Relaxed structures: Pb3ZrTi2O9

In Pb3ZrTi2O9, every Pb atom was replaced by Ge, Sr or Ba. Each began in the structure of Pb3ZrTi2O9, and the atoms and the lattice relaxed within its symmetry.

Pb3ZrTi2O9 (P4/mmm), unstable to distortion according to a learned potential, relaxed in r2SCAN (VASP):
{"group": "P4/mmm", "cell": {"a": 4.034, "c": 11.984}, "sites": [["O", "1c", 0.5, 0.5, 0], ["O", "2e", 0, 0.5, 0.5], ["O", "2h", 0.5, 0.5, 0.3219], ["O", "4i", 0, 0.5, 0.1624], ["Pb", "1a", 0, 0, 0], ["Pb", "2g", 0, 0, 0.3205], ["Ti", "2h", 0.5, 0.5, 0.1626], ["Zr", "1d", 0.5, 0.5, 0.5]]}

Ge3ZrTi2O9 (P4/mmm), unstable to distortion according to a learned potential, relaxed in PBEsol (GPAW):
{"group": "P4/mmm", "cell": {"a": 3.945, "c": 11.715}, "sites": [["Ge", "1a", 0, 0, 0], ["Ge", "2g", 0, 0, 0.3125], ["O", "1c", 0.5, 0.5, 0], ["O", "2e", 0, 0.5, 0.5], ["O", "2h", 0.5, 0.5, 0.3216], ["O", "4i", 0, 0.5, 0.1623], ["Ti", "2h", 0.5, 0.5, 0.1632], ["Zr", "1d", 0.5, 0.5, 0.5]]}

Ba3ZrTi2O9 (P4/mmm), held on the lattice of Pb3ZrTi2O9, relaxed in r2SCAN (VASP):
{"group": "P4/mmm", "cell": {"a": 4.035, "c": 11.985}, "sites": [["Ba", "1a", 0, 0, 0], ["Ba", "2g", 0, 0, 0.3244], ["O", "1c", 0.5, 0.5, 0], ["O", "2e", 0, 0.5, 0.5], ["O", "2h", 0.5, 0.5, 0.3233], ["O", "4i", 0, 0.5, 0.163], ["Ti", "2h", 0.5, 0.5, 0.1627], ["Zr", "1d", 0.5, 0.5, 0.5]]}

Ba3ZrTi2O9 (P4/mmm), held on the lattice of Pb3ZrTi2O9, relaxed in PBEsol (GPAW):
{"group": "P4/mmm", "cell": {"a": 4.012, "c": 11.927}, "sites": [["Ba", "1a", 0, 0, 0], ["Ba", "2g", 0, 0, 0.325], ["O", "1c", 0.5, 0.5, 0], ["O", "2e", 0, 0.5, 0.5], ["O", "2h", 0.5, 0.5, 0.3241], ["O", "4i", 0, 0.5, 0.1631], ["Ti", "2h", 0.5, 0.5, 0.163], ["Zr", "1d", 0.5, 0.5, 0.5]]}
